Computed properties of Al3Te2S (P-3m1)

Al3Te2S was derived from In3Te2S (P-3m1; itself made from InTe by substitution) by replacing In by Al.

Method
We optimised the atoms and lattice with plane-wave r2SCAN in VASP, keeping the symmetry. For comparison we relaxed it with PBEsol (VASP) and the machine-learned potential SevenNet-l3i5.

Computing times, on virtual CPUs of a shared Intel Xeon server
Method | k-points | One run
r2SCAN (VASP) | 9×9×3 | 93 s on 1 CPU
PBEsol (VASP) | 9×9×3 | 37 s on 1 CPU
LAK (VASP) | 9×9×3 | 2.5 min on 1 CPU
SevenNet-l3i5 | n/a | under 1 s on 1 CPU
One run is the wall time to compute the 6-atom cell from scratch, at fixed geometry with those k-points, plus any analysis of its bands, orbitals and charges, which differs between methods.

A machine-learned potential finds that this structure, once disturbed, distorts and gains at least 93 meV per atom. In a related crystal, the density of states at E_F still moved on a denser k-mesh. The formation energy's elemental references include the S8 molecule. The density of states is a broadened average over interpolated bands, and can be 20% or more from the value at the Fermi level itself.

Structure
The crystal is trigonal (P-3m1). Its primitive cell in POSCAR format:
Al3Te2S
1.0
4.0045 0 0
-2.0023 3.468 0
0 0 9.5913
S Al Te
1 3 2
Direct
0 0 0.5
0 0 0
0.6667 0.3333 0.6393
0.3333 0.6667 0.3607
0.3333 0.6667 0.8233
0.6667 0.3333 0.1767

Properties
Method | Formation energy (eV/atom) | Volume per atom (Å³) | Bulk modulus (GPa) | Density of states at E_F (states/eV per atom)
r2SCAN | −0.269 | 22.20 | n/a | 0.44
PBEsol | −0.299 | 21.58 | n/a | 0.45
SevenNet-l3i5 | −0.244 | 21.81 | 56 | n/a

It has no band gap in r2SCAN, and the states at the Fermi level are mainly Al s and Te p.

Stability
At 0 K, SevenNet-l3i5 finds it unstable, with imaginary vibration in a supercell of 24 atoms (down to 152i cm⁻¹).